MgCdZn2Sn2O8 (Pm)

MgCdZn2Sn2O8 was built from CdZnSnO4 (Pmc21; itself made from Cd2SnO4 by substitution) by replacing 50% of the Cd by Mg in an ordered pattern.

The geometry is from PBE (GPAW, 800 eV cutoff) under symmetry constraints. Single-point runs followed with the hybrid HSEsol (VASP) and mBJ (VASP).

Computing times, on virtual CPUs of a shared server
Method | k-points | One run
PBE (GPAW) | 7×5×2 | 8.3 min on 6 CPUs
mBJ (VASP) | 7×5×2 | not given
HSEsol (VASP) | 4×3×1 | not given
One run is the wall time to compute the 14-atom cell from scratch, at fixed geometry with those k-points, plus any analysis of its bands, orbitals and charges, which differs between methods.

data_MgCdZn2Sn2O8
_symmetry_space_group_name_H-M 'Pm'
_symmetry_Int_Tables_number 6
_cell_length_a 5.226
_cell_length_b 3.245
_cell_length_c 10.506
_cell_angle_alpha 90
_cell_angle_beta 90.26
_cell_angle_gamma 90
loop_
_atom_site_label
_atom_site_fract_x
_atom_site_fract_y
_atom_site_fract_z
O1 0.9945 0 0.1347
O2 0.5288 0 0.8191
O3 0.4858 0 0.3463
O4 0.9664 0 0.6405
O5 0.0537 0.5 0.4082
O6 0.4705 0.5 0.5686
O7 0.9514 0.5 0.8857
O8 0.5286 0.5 0.0394
Zn1 0.6892 0.5 0.3944
Zn2 0.3163 0.5 0.8667
Mg1 0.7737 0.5 0.7007
Cd1 0.2395 0.5 0.2021
Sn1 0.7663 0 0.9855
Sn2 0.2354 0 0.5081

Property | Method and value
Band gap (eV) | PBE gives 0.96, HSEsol gives 2.37, mBJ gives 2.66
Formation energy (eV/atom) | PBE gives −1.595
Volume per atom (Å³) | PBE gives 12.73
Harmonic-mean electron mass (m_e) | PBE gives 0.213, mBJ gives 0.343

In PBE the gap is direct; the valence edge is mainly O p. PBE+D3(BJ) in the program VASP has no result, as its relaxation didn't settle in 14 steps. The machine-learned potential MACE-MPA-0+D3(BJ) has no result, as it relaxes the crystal to another structure.

Its PBE energy of mixing from CdZnSnO4 and MgZnSnO4 in the Pmc21 structure is +3 meV/atom.